Y6ScBN8 (P2/m)

Y6ScBN8 was built from Y6ScAlN8 (P2/m; itself made from Y3ScN4 by substitution) by replacing Al by B.

The geometry is from r2SCAN (VASP, 520 eV cutoff) under symmetry constraints. Single-point runs followed with the hybrid HSE06 (VASP). Values from PBEsol (VASP) follow a separate relaxation.

Computing times, on virtual CPUs of a shared Intel Xeon server
Method | k-points | One run
r2SCAN (VASP) | 5×8×3 | 2.5 min on 8 CPUs
PBEsol (VASP) | 5×8×3 | 3 min on 4 CPUs
SCAN (VASP) | 5×8×3 | 6 min on 4 CPUs
HSE06 (VASP) | 3×5×2 | 15 min on 16 CPUs
One run is the wall time to compute the 16-atom cell from scratch, at fixed geometry with those k-points, plus any analysis of its bands, orbitals and charges, which differs between methods.

A machine-learned potential finds that this structure, once disturbed, distorts and gains at least 379 meV per atom.

Band gap (eV): r2SCAN gives 0.74, HSE06 gives 1.29, PBEsol gives 0.18
Formation energy (eV/atom): r2SCAN gives −1.444, PBEsol gives −1.352
Volume per atom (Å³): r2SCAN gives 13.37, PBEsol gives 13.02
Harmonic-mean electron mass (m_e): r2SCAN gives 0.238
Harmonic-mean hole mass (m_e): r2SCAN gives 0.43

In r2SCAN the gap is direct; the valence edge is mainly N p; the conduction edge is mainly Y d.

At 0 K, the machine-learned potential MACE-MPA-0 finds it unstable, with imaginary vibration at the zone centre (down to 716i cm⁻¹).

The crystal is monoclinic (P2/m). Its primitive cell in extended XYZ format, in Å:
16
Lattice="5.9955 0 0.1347 0 3.2825 0 -1.7457 0 10.8334" pbc="T T T"
N 2.21 0 1.093
N 0.183 0 4.018
N 2.04 0 9.875
N 4.067 0 6.95
N 5.28 1.641 1.447
N 3.15 1.641 4.07
N -1.03 1.641 9.521
N 1.1 1.641 6.898
B 2.998 1.641 0.067
Sc 0 0 0
Y 0.104 0 8.327
Y 2.125 0 5.484
Y 4.146 0 2.641
Y 3.07 1.641 8.357
Y -0.873 1.641 5.417
Y 1.18 1.641 2.611

Y has 6 N at 2.30 to 2.53 Å; Sc has 6 N at 2.22 to 2.47 Å; B has 4 N at 2.09 Å.